Crystal record: AlCoNi (I4mm)

AlCoNi was modelled from FeCoNi (I4mm; itself made from Ni by substitution) by replacing Fe by Al.

We optimised the atoms and lattice with plane-wave PBEsol in VASP, keeping the symmetry. We then ran all-electron LDA (FLEUR) on the result.

Computing times, on virtual CPUs of a shared server
Method | k-points | One run
PBEsol (VASP) | 15×15×15 | not given
LDA (FLEUR) | 15×15×15 | 5.3 min on 4 CPUs
One run is the wall time to compute the 3-atom cell from scratch, at fixed geometry with those k-points, plus any analysis of its bands, orbitals and charges, which differs between methods.

The cell's proportions changed by 36% as it relaxed. A machine-learned potential finds that this structure, once disturbed, distorts and gains at least 17 meV per atom. Relaxed with PBEsol (Quantum ESPRESSO) in place of PBEsol (VASP), this cell has proportions that differ by 3%, so its geometry is uncertain. The density of states is a broadened average over interpolated bands, and can be 20% or more from the value at the Fermi level itself. The Fermi velocity is from interpolated bands, which at times puts it 10 to 20% too low. Bulk AlCoNi was computed with parallel spins. At its relaxed geometry under PBEsol, the lower of two antiparallel starts ends within 15 meV per magnetic atom, so the true order is left open.

Formation energy (eV/atom): PBEsol gives −0.306
Spin moment per atom (μB): PBEsol gives 0.24, LDA gives 0.17
Volume per atom (Å³): PBEsol gives 11.14
Density of states at E_F (states/eV per atom): PBEsol gives 1.35, LDA gives 1.33
Mean Fermi velocity (10⁵ m/s): PBEsol gives 1.9, LDA gives 2.0

It has no band gap in PBEsol, and the states at the Fermi level are mainly Co d and Ni d. The machine-learned potential SevenNet-l3i5 has no result, as it relaxes the crystal to another structure.

The crystal is tetragonal (I4mm). Its primitive cell in POSCAR format:
AlCoNi
1.0
0 -2.7598 0
-2.7598 0 0
1.3799 -1.3799 -4.3885
Al Co Ni
1 1 1
Direct
0.0007 0.9993 0.9985
0.6655 0.3345 0.6689
0.3337 0.6663 0.3325